Crystal record: InAl3AsPSb2 (I212121)

This crystal was derived from InGa3P2Sb2 (P-4m2; itself made from GaSb by substitution) by replacing 50% of the P by As in an ordered pattern, then replacing Ga by Al.

The geometry is from r2SCAN (VASP, 520 eV cutoff) under symmetry constraints. Single-point runs followed with G0W0@r2SCAN (VASP). Values from PBEsol (VASP) follow a separate relaxation.

Computing times, on virtual CPUs of a shared Intel Xeon server
Method | k-points | One run
r2SCAN (VASP) | 5×5×5 | 5.2 min on 8 CPUs
PBEsol (VASP) | 5×5×5 | 3.6 min on 4 CPUs
r2SCAN+rVV10 (VASP) | 5×5×5 | 15 min on 2 CPUs
HSE06 (VASP) | 3×3×3 | 19 min on 16 CPUs
HSE12s (VASP) | 3×3×3 | 21 min on 16 CPUs
G0W0@r2SCAN (VASP) | 2×2×2 | 70 min on 16 CPUs
evGW0@r2SCAN (VASP) | 2×2×2 | 21 min on 16 CPUs
One run is the wall time to compute the 16-atom cell from scratch, at fixed geometry with those k-points, plus any analysis of its bands, orbitals and charges, which differs between methods.

The G0W0@r2SCAN gap is rough, as its basis and k-mesh aren't fully converged. Spin-orbit coupling is left out of the properties listed below, though the crystal holds Sb. The formation energy's elemental references include orthorhombic P. A review of the runs doubts the band gap from r2SCAN (VASP), as a threshold in the analysis may have set a very small gap to zero, or decided whether a gap counts as direct.

data_InAl3AsPSb2
_symmetry_space_group_name_H-M 'I212121'
_symmetry_Int_Tables_number 24
_cell_length_a 5.981
_cell_length_b 5.981
_cell_length_c 23.931
_cell_angle_alpha 90
_cell_angle_beta 90
_cell_angle_gamma 90
loop_
_atom_site_label
_atom_site_fract_x
_atom_site_fract_y
_atom_site_fract_z
As1 0 0.25 0.6857
P1 0 0.25 0.1864
Al1 0.2451 0.4914 0.1327
Al2 0.25 0.9955 0
In1 0.2425 0 0.25
Sb1 0 0.25 0.9345
Sb2 0 0.25 0.4328

Method | Band gap (eV) | Formation energy (eV/atom) | Volume per atom (Å³) | Harmonic-mean electron mass (m_e)
r2SCAN | 1.41 | −0.364 | 26.76 | 0.218
G0W0@r2SCAN | 1.80 | n/a | n/a | n/a
PBEsol | 0.94 | −0.204 | 26.59 | 0.122

In r2SCAN the gap is direct; the valence edge is mainly Sb p. The self-consistent evGW0@r2SCAN in the program VASP gives a band gap of 1.65 eV.

At 0 K, the machine-learned potential MACE-MPA-0 finds no imaginary vibration in a supercell of 64 atoms.